Magnetic moments of K2MnSn2O6 (C2221)

The starting structure is that of K2ZnGe2O6 (C2221), with Zn replaced by Mn, and Ge replaced by Sn.

VASP relaxed the atoms and the lattice in PBE+U, with PBE PAW potentials (O, K_sv, Mn_pv, Sn_d), a 520 eV cutoff, Gaussian smearing of 0.05 eV, U = 3.9 eV on Mn d and 4×4×2 k-points along the computed cell's own vectors. r2SCAN was run once at that geometry, with no U, from the same starting spins. The spins are collinear and spin–orbit coupling is left out, so no moment has an orbital part. An atom's moment is the part within a sphere round it, so the atoms' moments needn't add up to the cell's. In a test, such moments on V to Ni lay typically 0.2 to 0.4 μB from measured ordered moments. In a test, a search of spin orders like the one below ended with antiparallel spins for three in four known antiferromagnets, and with parallel ones for seven in eight ferromagnets.

Computing times, on virtual CPUs of a shared server
Method | k-points | Work | Runs | Total CPU time
PBE+U (VASP) | 4×4×2 | 1 cell of 22 atoms, relaxed | 3 | 2.1 h
r2SCAN (VASP) | 4×4×2 | 1 cell of 22 atoms, fixed geometry | 1 | 86 min
A total includes any relaxation, mostly from another method's geometry, and further runs for band edges, spin states, other properties or references, whose cells and meshes can differ.

The PBE+U formation energy is against the pure elements, each relaxed by the same method but with no U on Mn. It includes the fitted corrections of Wang et al. (2021) that the Materials Project uses: −0.687 eV for each O and −1.668 eV for each Mn. In a test on known compounds, such values lay typically 0.05 eV per atom from measured enthalpies, and over 0.18 in one case of ten. It doesn't show whether the crystal is stable against other compounds.

The crystal is orthorhombic (C2221). Its 22-atom cell in fractional coordinates:
a, b, c = 6.436, 6.436, 11.61 Å; α, β, γ = 90°, 90°, 115.91°
O 0.6225 0.9264 0.2949
O 0.4846 0.7268 0.614
O 0.7268 0.4846 0.386
O 0.3775 0.0736 0.7949
O 0.9914 0.9914 0.5
O 0.5154 0.2732 0.114
O 0.1092 0.8908 0.25
O 0.2732 0.5154 0.886
O 0.0086 0.0086 0
O 0.8908 0.1092 0.75
O 0.0736 0.3775 0.2051
O 0.9264 0.6225 0.7051
K 0.7624 0.4144 0.9134
K 0.5856 0.2376 0.5866
K 0.2376 0.5856 0.4134
K 0.4144 0.7624 0.0866
Mn 0.7272 0.2728 0.25
Mn 0.2728 0.7272 0.75
Sn 0.8405 0.8172 0.3553
Sn 0.1828 0.1595 0.1447
Sn 0.1595 0.1828 0.8553
Sn 0.8172 0.8405 0.6447

Spin moments in μB, in the same order of atoms:
PBE+U: 0.02 0.02 0.02 0.02 0.01 0.02 0.01 0.02 0.01 0.01 0.02 0.02 0.00 0.00 0.00 0.00 4.57 4.57 0.02 0.02 0.02 0.02
r2SCAN: 0.04 0.04 0.04 0.04 0.01 0.04 0.00 0.04 0.01 0.00 0.04 0.04 0.00 0.00 0.00 0.00 4.47 4.47 0.02 0.02 0.02 0.02

Property | Method and value
Net spin moment of the 22-atom cell | PBE+U gives 10.00 μB, r2SCAN gives 9.99 μB
Formation energy | PBE+U gives −1.930 eV/atom
Volume | PBE+U gives 19.66 Å³ per atom

In PBE+U the state given has parallel spins, and a gap at the computed k-points. Its spins started with sizes of 5 μB on Mn. The crystal was first relaxed from a start with parallel spins, and one other pattern of signs was then tried at that geometry. The first state is the one given. The other had antiparallel spins that cancel, and lay within 1 meV per atom of Mn of it, above or below. So small a difference leaves the true order open. The relaxation kept the symmetry of the atoms and their starting spins. Any distortions of under 0.02 Å were then averaged out.